Relaxed structures: Ga5Al3Se5S3

The amount of I in Ga5Al3Se5S3 was varied, by putting it in place of one S atom (site 2 of 3) in cells of 48 and 32 atoms. In each cell the atoms and the lattice relaxed.

I substituting for S (site 2 of 3) in Ga5Al3Se5S3 (P3m1), 11.1% I, relaxed in r2SCAN+D3(BJ) (VASP):
{"group": "P31m", "cell": {"a": 6.407, "c": 32.049}, "sites": [["Al", "3c", 0, 0.3333, 0.4621], ["Al", "3c", 0, 0.6665, 0.2138], ["Al", "3c", 0, 0.6666, 0.2939], ["Ga", "1a", 0, 0, 0.7075], ["Ga", "1a", 0, 0, 0.7835], ["Ga", "2b", "1/3", "2/3", 0.7074], ["Ga", "2b", "1/3", "2/3", 0.7833], ["Ga", "3c", 0, 0.3333, 0.5395], ["Ga", "3c", 0, 0.3405, 0.0389], ["Ga", "3c", 0, 0.3793, 0.9635], ["I", "1a", 0, 0, 0.9203], ["S", "2b", "1/3", "2/3", 0.9261], ["S", "3c", 0, 0.3332, 0.6761], ["S", "3c", 0, 0.6667, 0.4322], ["Se", "1a", 0, 0, 0.0726], ["Se", "2b", "1/3", "2/3", 0.0767], ["Se", "3c", 0, 0.3331, 0.1775], ["Se", "3c", 0, 0.3333, 0.3301], ["Se", "3c", 0, 0.3343, 0.8205], ["Se", "3c", 0, 0.6666, 0.5767]]}

I substituting for S (site 2 of 3) in Ga5Al3Se5S3 (P3m1), 11.1% I, relaxed in rev-vdW-DF2 (VASP):
{"group": "P31m", "cell": {"a": 6.462, "c": 32.021}, "sites": [["Al", "3c", 0, 0.3333, 0.4619], ["Al", "3c", 0, 0.6665, 0.2134], ["Al", "3c", 0, 0.6665, 0.294], ["Ga", "1a", 0, 0, 0.7073], ["Ga", "1a", 0, 0, 0.784], ["Ga", "2b", "1/3", "2/3", 0.707], ["Ga", "2b", "1/3", "2/3", 0.7837], ["Ga", "3c", 0, 0.3333, 0.5399], ["Ga", "3c", 0, 0.3402, 0.0392], ["Ga", "3c", 0, 0.3787, 0.9629], ["I", "1a", 0, 0, 0.9192], ["S", "2b", "1/3", "2/3", 0.9247], ["S", "3c", 0, 0.333, 0.6751], ["S", "3c", 0, 0.6667, 0.4314], ["Se", "1a", 0, 0, 0.0738], ["Se", "2b", "1/3", "2/3", 0.0778], ["Se", "3c", 0, 0.333, 0.1764], ["Se", "3c", 0, 0.3332, 0.3309], ["Se", "3c", 0, 0.3346, 0.8218], ["Se", "3c", 0, 0.6666, 0.5778]]}

I substituting for S (site 2 of 3) in Ga5Al3Se5S3 (P3m1), 16.7% I, relaxed in r2SCAN+D3(BJ) (VASP):
32
Lattice="3.6885 -0.0002 -0.0505 -1.8444 3.2092 0.0257 -0.8697 0.0087 64.5065" pbc="T T T"
Ga 1.831 3.179 1.036
Se 1.847 1.043 2.219
Se -1.861 3.188 5.582
Al -0.001 2.115 6.713
Al 0.032 2.116 9.283
Se -1.796 3.189 10.47
S 0.081 2.127 13.727
Al -1.75 3.199 14.713
Ga -1.72 3.205 17.193
Se 0.141 2.132 18.36
S 0.231 0.017 21.578
Ga 2.09 1.088 22.563
Ga 2.128 1.101 24.995
Se 0.3 0.028 26.207
I 2.289 1.153 29.652
Ga -1.358 3.172 31.617
Ga 2.356 0.04 33.614
Se 0.529 1.139 34.888
Se 2.471 0.069 38.182
Al -1.202 2.205 39.391
Al -1.163 2.204 41.963
Se 2.542 0.067 43.074
S -1.04 2.149 46.441
Al 2.662 0.011 47.352
Ga 2.706 0.012 49.834
Se -0.968 2.148 51.076
S 0.909 3.197 54.25
Ga 0.923 1.059 55.26
Ga 0.952 1.06 57.692
Se 0.967 3.196 58.875
S 0.922 1.053 62.099
Ga 0.935 3.19 63.109

I substituting for S (site 2 of 3) in Ga5Al3Se5S3 (P3m1), 16.7% I, relaxed in rev-vdW-DF2 (VASP):
32
Lattice="3.7174 0.0005 -0.0252 -1.8583 3.2328 0.0119 -0.4336 -0.014 64.4905" pbc="T T T"
Ga 1.845 3.231 1.072
Se 1.852 1.079 2.282
Se 1.8 3.223 5.512
Al -0.051 2.143 6.708
Al -0.039 2.142 9.288
Se -1.89 3.223 10.487
S -0.064 2.122 13.687
Al -1.917 3.202 14.681
Ga -1.902 3.197 17.177
Se -0.035 2.117 18.382
S -1.876 3.171 21.517
Ga 1.848 1.018 22.525
Ga 1.874 1.026 24.979
Se -1.834 3.179 26.216
I 2.521 1.329 29.622
Ga 0.686 0.145 31.578
Ga 2.575 0.23 33.649
Se 0.726 1.329 34.936
Se 1.374 3.162 38.209
Al -0.475 2.081 39.406
Al -0.452 2.082 41.986
Se 1.415 3.163 43.16
S -0.425 2.109 46.397
Al 1.44 3.19 47.366
Ga 1.456 3.195 49.862
Se -0.395 2.114 51.093
S 1.437 3.22 54.2
Ga 1.443 1.068 55.234
Ga 1.454 1.068 57.687
Se 3.321 -0.012 58.884
S 1.394 1.065 62.076
Ga 1.401 3.219 63.109
